Relaxed structures: FrBe2BO3F2

In FrBe2BO3F2, every Fr atom was replaced by K or Rb. Each began in the structure of FrBe2BO3F2, and the atoms and the lattice relaxed within its symmetry.

FrBe2BO3F2 (R32), relaxed in LDA+SOC (our DFT code):
{"group": "R32", "cell": {"a": 4.424, "c": 21.091}, "sites": [["B", "3b", 0, 0, 0.5], ["Be", "6c", 0, 0, 0.1922], ["F", "6c", 0, 0, 0.2643], ["Fr", "3a", 0, 0, 0], ["O", "9e", 0, 0.691, 0.5]]}

FrBe2BO3F2 (R32), relaxed in r2SCAN+D3(BJ) (our DFT code):
{"group": "R32", "cell": {"a": 4.457, "c": 21.815}, "sites": [["B", "3b", 0, 0, 0.5], ["Be", "6c", 0, 0, 0.1917], ["F", "6c", 0, 0, 0.2619], ["Fr", "3a", 0, 0, 0], ["O", "9e", 0, 0.6921, 0.5]]}

FrBe2BO3F2 (R32), relaxed in mBEEF (VASP):
{"group": "R32", "cell": {"a": 4.466, "c": 22.319}, "sites": [["B", "3b", 0, 0, 0.5], ["Be", "6c", 0, 0, 0.1913], ["F", "6c", 0, 0, 0.2603], ["Fr", "3a", 0, 0, 0], ["O", "9e", 0, 0.6929, 0.5]]}

FrBe2BO3F2 (R32), relaxed in HSE06 (our DFT code):
{"group": "R32", "cell": {"a": 4.457, "c": 22.354}, "sites": [["B", "3b", 0, 0, 0.5], ["Be", "6c", 0, 0, 0.1914], ["F", "6c", 0, 0, 0.2601], ["Fr", "3a", 0, 0, 0], ["O", "9e", 0, 0.6925, 0.5]]}

FrBe2BO3F2 (R32), relaxed in M06-SX (VASP):
{"group": "R32", "cell": {"a": 4.45, "c": 21.931}, "sites": [["B", "3b", 0, 0, 0.5], ["Be", "6c", 0, 0, 0.1912], ["F", "6c", 0, 0, 0.261], ["Fr", "3a", 0, 0, 0], ["O", "9e", 0, 0.693, 0.5]]}

KBe2BO3F2 (R32), relaxed in r2SCAN+D3(BJ) (our DFT code):
{"group": "R32", "cell": {"a": 4.421, "c": 18.015}, "sites": [["B", "3b", 0, 0, 0.5], ["Be", "6c", 0, 0, 0.1985], ["F", "6c", 0, 0, 0.2826], ["K", "3a", 0, 0, 0], ["O", "9e", 0, 0.6904, 0.5]]}

KBe2BO3F2 (R32), relaxed in mBEEF (VASP):
{"group": "R32", "cell": {"a": 4.425, "c": 18.987}, "sites": [["B", "3b", 0, 0, 0.5], ["Be", "6c", 0, 0, 0.1968], ["F", "6c", 0, 0, 0.2773], ["K", "3a", 0, 0, 0], ["O", "9e", 0, 0.6911, 0.5]]}

KBe2BO3F2 (R32), relaxed in HSE06 (our DFT code):
{"group": "R32", "cell": {"a": 4.417, "c": 19.303}, "sites": [["B", "3b", 0, 0, 0.5], ["Be", "6c", 0, 0, 0.1964], ["F", "6c", 0, 0, 0.2755], ["K", "3a", 0, 0, 0], ["O", "9e", 0, 0.6908, 0.5]]}

RbBe2BO3F2 (R32), relaxed in LDA+SOC (our DFT code):
{"group": "R32", "cell": {"a": 4.402, "c": 18.817}, "sites": [["B", "3b", 0, 0, 0.5], ["Be", "6c", 0, 0, 0.1963], ["F", "6c", 0, 0, 0.2766], ["O", "9e", 0, 0.6899, 0.5], ["Rb", "3a", 0, 0, 0]]}

RbBe2BO3F2 (R32), relaxed in mBEEF (VASP):
{"group": "R32", "cell": {"a": 4.441, "c": 20.208}, "sites": [["B", "3b", 0, 0, 0.5], ["Be", "6c", 0, 0, 0.1946], ["F", "6c", 0, 0, 0.2704], ["O", "9e", 0, 0.6918, 0.5], ["Rb", "3a", 0, 0, 0]]}

RbBe2BO3F2 (R32), relaxed in HSE06 (our DFT code):
{"group": "R32", "cell": {"a": 4.433, "c": 20.333}, "sites": [["B", "3b", 0, 0, 0.5], ["Be", "6c", 0, 0, 0.1945], ["F", "6c", 0, 0, 0.2697], ["O", "9e", 0, 0.6915, 0.5], ["Rb", "3a", 0, 0, 0]]}

RbBe2BO3F2 (R32), relaxed in M06-SX (VASP):
{"group": "R32", "cell": {"a": 4.436, "c": 19.339}, "sites": [["B", "3b", 0, 0, 0.5], ["Be", "6c", 0, 0, 0.1953], ["F", "6c", 0, 0, 0.2739], ["O", "9e", 0, 0.6923, 0.5], ["Rb", "3a", 0, 0, 0]]}
